Relaxed structures: PtCuAl3

One point defect at a time was put into PtCuAl3: Cu-on-Al antisite (next to 6 Al, 3 Cu and 2 Pt); Al-on-Cu antisite; N interstitial. The perfect cell has 30 atoms. Its lattice was held, and the atoms relaxed.

A neutral Cu-on-Al antisite (next to 6 Al, 3 Cu and 2 Pt) in PtCuAl3 (P3m1), 30-atom cell, relaxed in PBEsol (VASP):
{"group": "P31m", "cell": {"a": 7.271, "c": 10.059}, "sites": [["Al", "1a", 0, 0, 0.8193], ["Al", "2b", "1/3", "2/3", 0.3205], ["Al", "2b", "1/3", "2/3", 0.8212], ["Al", "3c", 0, 0.3268, 0.4985], ["Al", "3c", 0, 0.3357, 0.0111], ["Al", "3c", 0, 0.6651, 0.6766], ["Al", "3c", 0, 0.6824, 0.1819], ["Cu", "1a", 0, 0, 0.3226], ["Cu", "3c", 0, 0.6604, 0.4232], ["Cu", "3c", 0, 0.6641, 0.9218], ["Pt", "1a", 0, 0, 0.064], ["Pt", "1a", 0, 0, 0.577], ["Pt", "2b", "1/3", "2/3", 0.0745], ["Pt", "2b", "1/3", "2/3", 0.5729]]}

A neutral Al-on-Cu antisite in PtCuAl3 (P3m1), 30-atom cell, relaxed in PBEsol (VASP):
{"group": "P31m", "cell": {"a": 7.271, "c": 10.059}, "sites": [["Al", "1a", 0, 0, 0.1753], ["Al", "1a", 0, 0, 0.4289], ["Al", "1a", 0, 0, 0.6906], ["Al", "2b", "1/3", "2/3", 0.1738], ["Al", "2b", "1/3", "2/3", 0.6766], ["Al", "3c", 0, 0.3366, 0.8208], ["Al", "3c", 0, 0.35, 0.3182], ["Al", "3c", 0, 0.6514, 0.514], ["Al", "3c", 0, 0.6659, 0.0046], ["Cu", "1a", 0, 0, 0.9254], ["Cu", "2b", "1/3", "2/3", 0.4177], ["Cu", "2b", "1/3", "2/3", 0.9181], ["Pt", "3c", 0, 0.3197, 0.572], ["Pt", "3c", 0, 0.3329, 0.0728]]}

A neutral N interstitial in PtCuAl3 (P3m1), 30-atom cell, relaxed in PBEsol (VASP):
31
Lattice="0 7.2711 0 -6.297 -3.6356 0 0 0 10.0588" pbc="T T T"
Al -4.241 0.023 0.035
Al -0.032 0.041 0.035
Al -2.147 3.674 0.04
Pt -4.251 -2.383 0.735
Pt -2.147 1.214 0.676
Pt -0.017 4.903 0.676
Al -0.091 2.487 1.699
Al -2.13 -1.124 1.753
Al -4.281 2.422 1.753
Al -2.161 1.417 3.185
N -1.126 3.084 3.194
Al -4.164 4.838 3.199
Al -0.2 4.814 3.185
Cu -2.093 -1.138 4.213
Cu -4.25 2.398 4.213
Cu -6.075 -1.33 4.393
Al -2.008 3.593 4.911
Al -4.167 0.013 5.149
Al -6.284 3.618 5.149
Pt -4.129 4.818 5.735
Pt -6.259 1.237 5.757
Pt -2.093 1.183 5.757
Al -4.148 2.438 6.781
Al -0.037 2.455 6.818
Al -2.077 6.024 6.781
Al -4.201 -2.412 8.234
Al -2.121 1.202 8.226
Al -6.291 1.252 8.226
Cu -2.123 -1.205 9.233
Cu -4.207 2.456 9.233
Cu -0.036 2.455 9.225
